Computed properties of YC6 (P63/mmc)

YC6 was derived from YbC6 (P63/mmc) by replacing Yb by Y.

How was it computed?
PBEsol: plane-wave DFT, gave the structure
MACE-MPA-0: machine-learned potential, relaxed for itself

Computing times, on virtual CPUs of a shared Intel Xeon (Granite Rapids) server
Method | k-points | One run
PBEsol | 9×9×4 | 45 s on 1 CPU
MACE-MPA-0 | n/a | under 1 s on 1 CPU
One run is the wall time to compute the 14-atom cell from scratch, at fixed geometry with those k-points, plus any analysis of its bands, orbitals and charges, which differs between methods.

The density of states is a broadened average over interpolated bands, and can be 20% or more from the value at the Fermi level itself. The formation energy's elemental references include diamond-cubic C.

Where are the atoms?
{"space_group": "P63/mmc (No. 194)", "abc_angstrom": [4.326, 4.326, 8.723], "angles": [90, 90, 120], "sites": [["C", "12i", 0, 0.3334, 0], ["Y", "2c", 0.3333, 0.6667, 0.25]]}

What does the calculation predict?
Property | PBEsol | MACE-MPA-0
Formation energy (eV/atom) | −0.088 | −0.066
Volume per atom (Å³) | 10.10 | 11.20
Bulk modulus (GPa) | n/a | 189
Density of states within 0.4 eV of E_F (states/eV per atom) | 0.22 | n/a
Highest phonon at Γ (cm⁻¹) | 1530 | 1038

It has no band gap in PBEsol, and the states at the Fermi level are mainly Y d and C p.

What is known of its stability?
At 0 K, PBEsol finds no imaginary vibration at the zone centre.